KGdSeS (P21/m)

KGdSeS was built from KGdS2 (R-3m) by making a 2 + 2 superlattice of S and Se (10-10) planes.

The geometry is from PBEsol (VASP, 500 eV cutoff) under symmetry constraints. Single-point runs followed with the hybrid HSE06 (VASP). Values from the machine-learned potential SevenNet-0 follow a separate relaxation.

Computing times, on virtual CPUs of a shared AMD EPYC server
Method | k-points | One run
PBEsol (VASP) | 6×3×2 | 8 min on 16 CPUs
HSE06 (VASP) | 4×2×1 | 35 min on 16 CPUs
SevenNet-0 | n/a | under 1 s on 1 CPU
One run is the wall time to compute the 16-atom cell from scratch, at fixed geometry with those k-points, plus any analysis of its bands, orbitals and charges, which differs between methods.

The formation energy's elemental references include the S8 molecule. PBEsol: Without U the 4f levels lie too near the Fermi level. HSE06: An open 4f shell can settle in one of several states. The spins were started parallel, and another order may lie lower.

The crystal is monoclinic, P21/m (No. 11), with a = 8.788 Å, b = 4.113 Å, c = 12.073 Å, β = 95.3°. Its sites are Se 2e (0.849, 1/4, 0.1362), 2e (0.101, 3/4, 0.3883); S 2e (0.343, 1/4, 0.6443), 2e (0.410, 1/4, 0.1080); K 2e (0.384, 1/4, 0.3750), 2e (0.134, 3/4, 0.1258); Gd 2e (0.619, 3/4, 0.1236), 2e (0.869, 1/4, 0.3736).

At 0 K, SevenNet-0 finds no imaginary vibration in a supercell of 32 atoms.

Property | Method and value
Band gap (eV) | PBEsol gives 1.50, HSE06 gives 2.61
Formation energy (eV/atom) | PBEsol gives −1.835, SevenNet-0 gives −1.842
Spin moment per atom (μB) | PBEsol gives 1.75, HSE06 gives 1.75
Volume per atom (Å³) | PBEsol gives 27.16, SevenNet-0 gives 28.62
Bulk modulus (GPa) | SevenNet-0 gives 37
Harmonic-mean hole mass (m_e) | PBEsol gives 0.44

In PBEsol the valence edge is mainly Se p and S p; the conduction edge is mainly Gd f.